Relaxed structures: NbCl3Br

One point defect at a time was put into NbCl3Br: Cl vacancy (2-fold site); Br interstitial; Xe interstitial. The perfect cell has 30 atoms. Its lattice was held, and the atoms relaxed.

A neutral Cl vacancy (2-fold site) in NbCl3Br (C2/m), 30-atom cell, spin-polarized, relaxed in r2SCAN+D3(BJ):
{"group": "Cm", "cell": {"a": 12.086, "b": 20.76, "c": 8.222, "beta": 131.14}, "sites": [["Br", "2a", 0.2292, 0, 0.1983], ["Br", "2a", 0.2801, 0.5, 0.8167], ["Br", "4b", 0.217, 0.3301, 0.1795], ["Br", "4b", 0.2602, 0.1704, 0.7976], ["Cl", "2a", 0.3206, 0, 0.8451], ["Cl", "4b", 0.0006, 0.42, 0.7281], ["Cl", "4b", 0.0174, 0.2545, 0.3], ["Cl", "4b", 0.0272, 0.081, 0.3081], ["Cl", "4b", 0.0624, 0.422, 0.315], ["Cl", "4b", 0.1799, 0.167, 0.1566], ["Cl", "4b", 0.3151, 0.3362, 0.8437], ["Cl", "4b", 0.4596, 0.2475, 0.6816], ["Cl", "4b", 0.4746, 0.4194, 0.6986], ["Nb", "4b", 0.0028, 0.0737, 0.005], ["Nb", "4b", 0.4827, 0.103, 0.9821], ["Nb", "4b", 0.4925, 0.2429, 0.994]]}

A neutral Cl vacancy (2-fold site) in NbCl3Br (C2/m), 30-atom cell, spin-polarized, relaxed in rVV10:
{"group": "Cm", "cell": {"a": 11.994, "b": 21.001, "c": 8.204, "beta": 131.44}, "sites": [["Br", "2a", 0.2366, 0, 0.2035], ["Br", "2a", 0.2761, 0.5, 0.8156], ["Br", "4b", 0.2223, 0.3312, 0.1834], ["Br", "4b", 0.2548, 0.1704, 0.7937], ["Cl", "2a", 0.3138, 0, 0.839], ["Cl", "4b", 0.0197, 0.2549, 0.3056], ["Cl", "4b", 0.0296, 0.0808, 0.3143], ["Cl", "4b", 0.0618, 0.4224, 0.3179], ["Cl", "4b", 0.1861, 0.1672, 0.1619], ["Cl", "4b", 0.3115, 0.336, 0.8408], ["Cl", "4b", 0.4594, 0.2474, 0.678], ["Cl", "4b", 0.4732, 0.4198, 0.6937], ["Cl", "4b", 0.4964, 0.08, 0.7197], ["Nb", "4b", 0.0045, 0.0738, 0.0066], ["Nb", "4b", 0.4813, 0.1022, 0.9804], ["Nb", "4b", 0.4933, 0.243, 0.9948]]}

A neutral Br interstitial in NbCl3Br (C2/m), 30-atom cell, spin-polarized, relaxed in r2SCAN+D3(BJ):
31
Lattice="-5.3789 0 6.2188 6.7065 0 6.1583 6.0427 10.3799 -0.0303" pbc="T T T"
Cl 0.906 3.283 1.438
Br 7.498 10.291 1.377
Cl 4.574 8.425 1.526
Cl 2.421 5.071 4.13
Cl 2.219 1.608 4.304
Cl 2.266 8.936 4.323
Br -0.693 3.477 4.546
Cl 8.158 8.457 4.613
Br 11.197 10.338 4.74
Cl -0.619 0.059 5.034
Br 5.03 7.038 5.132
Cl 5.272 3.347 5.355
Nb 0.881 5.001 5.871
Cl 9.113 5.234 5.89
Nb 0.726 1.998 6.034
Nb 6.809 5.223 6.148
Nb 0.728 8.799 6.06
Nb 6.561 1.437 6.3
Nb 6.575 8.661 6.292
Cl 2.128 6.925 6.955
Br 2.404 3.445 7.23
Cl 1.885 0.112 7.3
Cl -0.823 1.944 7.749
Cl -0.521 5.168 7.662
Br 7.841 7.129 7.844
Cl 5.175 5.321 7.877
Cl 5.004 1.341 8.022
Cl 5.022 8.89 8.002
Br 1.766 5.227 9.874
Cl 2.753 1.847 10.859
Cl 6.342 6.912 10.957

A neutral Br interstitial in NbCl3Br (C2/m), 30-atom cell, spin-polarized, relaxed in rVV10:
31
Lattice="-5.3682 0 6.2033 6.6249 0 6.0839 5.9966 10.5005 -0.0597" pbc="T T T"
Br 7.442 10.415 1.371
Cl 0.889 3.303 1.474
Cl 4.505 8.515 1.516
Cl 2.391 5.113 4.049
Cl 2.181 1.634 4.237
Cl 2.242 9.063 4.261
Br -0.772 3.522 4.497
Cl 8.105 8.56 4.515
Br 11.045 10.457 4.6
Cl -0.679 0.052 4.96
Br 4.956 7.105 4.984
Cl 5.187 3.405 5.238
Nb 0.849 5.059 5.821
Cl 9.064 5.303 5.937
Nb 0.673 2.011 5.989
Nb 0.682 8.896 6.012
Nb 6.732 5.284 6.101
Nb 6.467 1.46 6.214
Nb 6.49 8.753 6.198
Cl 2.123 7.015 6.897
Br 2.395 3.465 7.184
Cl 1.839 0.108 7.269
Cl -0.893 1.972 7.724
Cl -0.498 5.226 7.685
Cl 5.063 5.407 7.819
Br 7.761 7.256 7.81
Cl 4.884 1.341 7.944
Cl 4.894 8.967 7.904
Br 1.841 5.296 9.797
Cl 2.701 1.863 10.751
Cl 6.199 6.987 10.829

A neutral Xe interstitial in NbCl3Br (C2/m), 30-atom cell, relaxed in r2SCAN+D3(BJ):
31
Lattice="-5.3789 0 6.2188 6.7065 0 6.1583 6.0427 10.3799 -0.0303" pbc="T T T"
Br 1.426 0.213 1.604
Cl 4.325 4.626 2.129
Cl 4.325 9.241 2.129
Cl 8.285 8.7 4.096
Br 5.262 6.934 4.223
Cl 2.327 2.058 4.565
Cl -0.4 0.221 4.692
Cl 5.643 3.266 4.662
Cl 1.915 5.331 4.875
Cl 1.915 8.536 4.875
Br 11.161 10.289 5
Br -0.924 3.578 5.061
Nb 6.67 5.392 5.712
Nb 6.67 8.475 5.712
Nb 6.697 1.563 6.134
Nb 0.654 1.925 6.164
Cl -0.915 6.934 6.333
Nb 0.54 4.957 6.692
Nb 0.54 8.91 6.692
Cl 7.88 3.623 7.045
Cl 4.807 5.164 7.02
Cl 4.807 8.704 7.02
Cl 7.88 10.244 7.045
Br 8.058 6.934 7.157
Cl 5.19 2.02 7.827
Br 2.09 3.275 7.792
Cl 1.788 6.934 7.751
Cl -0.853 1.468 7.857
Xe 5.716 6.934 9.493
Cl 2.907 5.168 10.315
Cl 2.991 1.429 10.753

A neutral Xe interstitial in NbCl3Br (C2/m), 30-atom cell, relaxed in rVV10:
31
Lattice="-5.3682 0 6.2033 6.6249 0 6.0839 5.9966 10.5005 -0.0597" pbc="T T T"
Br 1.435 0.216 1.624
Cl 4.241 4.665 2.088
Cl 4.241 9.364 2.088
Cl 8.227 8.795 4.03
Br 5.157 7.014 4.15
Cl 2.317 2.099 4.5
Cl -0.435 0.221 4.631
Cl 5.561 3.307 4.571
Cl 1.887 5.398 4.796
Cl 1.887 8.631 4.796
Br 11.027 10.42 4.855
Br -0.966 3.609 4.975
Nb 6.592 5.452 5.654
Nb 6.592 8.576 5.654
Nb 6.622 1.59 6.052
Nb 0.625 1.938 6.112
Cl -0.969 7.014 6.316
Nb 0.505 5.015 6.641
Nb 0.505 9.014 6.641
Cl 7.824 3.66 6.995
Cl 4.708 5.193 6.964
Cl 4.708 8.835 6.964
Cl 7.824 10.369 6.995
Br 7.986 7.014 7.134
Cl 1.778 7.014 7.701
Cl -0.897 1.491 7.828
Cl 5.099 2.037 7.769
Br 2.063 3.312 7.768
Xe 5.592 7.014 9.402
Cl 2.858 5.233 10.233
Cl 2.945 1.429 10.643
